Relaxed structures: Ti5In3

In Ti5In3, one In atom in 12 (next to 4 In and 8 Ti) was replaced by Ga or Sn. All runs used one cell of 32 atoms, in which the atoms and the lattice relaxed.

Ti5In3 (Cmmm), relaxed in HSE12s:
{"group": "Cmmm", "cell": {"a": 8.39, "b": 8.553, "c": 4.133}, "sites": [["In", "2b", 0, 0.5, 0], ["In", "4h", 0.2478, 0, 0.5], ["Ti", "2a", 0, 0, 0], ["Ti", "4e", 0.25, 0.25, 0], ["Ti", "4j", 0, 0.2327, 0.5]]}

Ga substituting for In (next to 4 In and 8 Ti) in Ti5In3 (Cmmm), 1 in 12, relaxed in r2SCAN:
{"group": "Immm", "cell": {"a": 8.355, "b": 8.48, "c": 16.591}, "sites": [["Ga", "2b", 0, 0.5, 0.5], ["In", "2d", 0, 0.5, 0], ["In", "4j", 0, 0.5, 0.2488], ["In", "8m", 0.2464, 0, 0.3758], ["In", "8m", 0.2493, 0.5, 0.3758], ["Ti", "2a", 0, 0, 0], ["Ti", "2c", 0, 0, 0.5], ["Ti", "4i", 0, 0, 0.2492], ["Ti", "8k", 0.25, 0.25, 0.25], ["Ti", "8l", 0, 0.2338, 0.124], ["Ti", "8l", 0, 0.2383, 0.3762], ["Ti", "8n", 0.243, 0.256, 0.5]]}

Ga substituting for In (next to 4 In and 8 Ti) in Ti5In3 (Cmmm), 1 in 12, relaxed in PBEsol:
{"group": "Immm", "cell": {"a": 8.305, "b": 8.374, "c": 16.418}, "sites": [["Ga", "2b", 0, 0.5, 0.5], ["In", "2d", 0, 0.5, 0], ["In", "4j", 0, 0.5, 0.2487], ["In", "8m", 0.2466, 0, 0.3758], ["In", "8m", 0.2489, 0.5, 0.3758], ["Ti", "2a", 0, 0, 0], ["Ti", "2c", 0, 0, 0.5], ["Ti", "4i", 0, 0, 0.2492], ["Ti", "8k", 0.25, 0.25, 0.25], ["Ti", "8l", 0, 0.2339, 0.1239], ["Ti", "8l", 0, 0.2387, 0.3762], ["Ti", "8n", 0.2427, 0.2555, 0.5]]}

Ga substituting for In (next to 4 In and 8 Ti) in Ti5In3 (Cmmm), 1 in 12, relaxed in HSE06:
{"group": "Immm", "cell": {"a": 8.309, "b": 8.521, "c": 16.556}, "sites": [["Ga", "2b", 0, 0.5, 0.5], ["In", "2d", 0, 0.5, 0], ["In", "4j", 0, 0.5, 0.249], ["In", "8m", 0.2473, 0, 0.3757], ["In", "8m", 0.2484, 0.5, 0.376], ["Ti", "2a", 0, 0, 0], ["Ti", "2c", 0, 0, 0.5], ["Ti", "4i", 0, 0, 0.2492], ["Ti", "8k", 0.25, 0.25, 0.25], ["Ti", "8l", 0, 0.2315, 0.124], ["Ti", "8l", 0, 0.2353, 0.3759], ["Ti", "8n", 0.2434, 0.2551, 0.5]]}

Sn substituting for In (next to 4 In and 8 Ti) in Ti5In3 (Cmmm), 1 in 12, relaxed in r2SCAN:
{"group": "Immm", "cell": {"a": 8.468, "b": 8.47, "c": 16.589}, "sites": [["In", "2b", 0, 0.5, 0.5], ["In", "4j", 0, 0.5, 0.2505], ["In", "8l", 0, 0.2448, 0.1261], ["In", "8l", 0, 0.2467, 0.3755], ["Sn", "2d", 0, 0.5, 0], ["Ti", "2a", 0, 0, 0], ["Ti", "2c", 0, 0, 0.5], ["Ti", "4i", 0, 0, 0.2508], ["Ti", "8k", 0.25, 0.25, 0.25], ["Ti", "8m", 0.2351, 0, 0.1248], ["Ti", "8m", 0.2363, 0, 0.3754], ["Ti", "8n", 0.2475, 0.2508, 0]]}

Sn substituting for In (next to 4 In and 8 Ti) in Ti5In3 (Cmmm), 1 in 12, relaxed in PBEsol:
{"group": "Immm", "cell": {"a": 8.346, "b": 8.426, "c": 16.424}, "sites": [["In", "2b", 0, 0.5, 0.5], ["In", "4j", 0, 0.5, 0.2504], ["In", "8l", 0, 0.2451, 0.1262], ["In", "8l", 0, 0.2469, 0.3756], ["Sn", "2d", 0, 0.5, 0], ["Ti", "2a", 0, 0, 0], ["Ti", "2c", 0, 0, 0.5], ["Ti", "4i", 0, 0, 0.2511], ["Ti", "8k", 0.25, 0.25, 0.25], ["Ti", "8m", 0.2353, 0, 0.125], ["Ti", "8m", 0.2368, 0, 0.3757], ["Ti", "8n", 0.247, 0.2498, 0]]}

Sn substituting for In (next to 4 In and 8 Ti) in Ti5In3 (Cmmm), 1 in 12, relaxed in HSE06:
{"group": "Immm", "cell": {"a": 8.394, "b": 8.508, "c": 16.604}, "sites": [["In", "2d", 0, 0.5, 0], ["In", "4j", 0, 0.5, 0.2492], ["In", "8m", 0.246, 0, 0.1261], ["In", "8m", 0.2474, 0, 0.3754], ["Sn", "2b", 0, 0.5, 0.5], ["Ti", "2a", 0, 0, 0], ["Ti", "2c", 0, 0, 0.5], ["Ti", "4i", 0, 0, 0.2503], ["Ti", "8k", 0.25, 0.25, 0.25], ["Ti", "8l", 0, 0.2325, 0.1242], ["Ti", "8l", 0, 0.2338, 0.3747], ["Ti", "8n", 0.247, 0.2516, 0.5]]}

Sn substituting for In (next to 4 In and 8 Ti) in Ti5In3 (Cmmm), 1 in 12, relaxed in HSE12s:
{"group": "Immm", "cell": {"a": 8.387, "b": 8.524, "c": 16.6}, "sites": [["In", "2d", 0, 0.5, 0], ["In", "4j", 0, 0.5, 0.2492], ["In", "8m", 0.246, 0, 0.1261], ["In", "8m", 0.2473, 0, 0.3754], ["Sn", "2b", 0, 0.5, 0.5], ["Ti", "2a", 0, 0, 0], ["Ti", "2c", 0, 0, 0.5], ["Ti", "4i", 0, 0, 0.2502], ["Ti", "8k", 0.25, 0.25, 0.25], ["Ti", "8l", 0, 0.2325, 0.1242], ["Ti", "8l", 0, 0.234, 0.3747], ["Ti", "8n", 0.2467, 0.2515, 0.5]]}
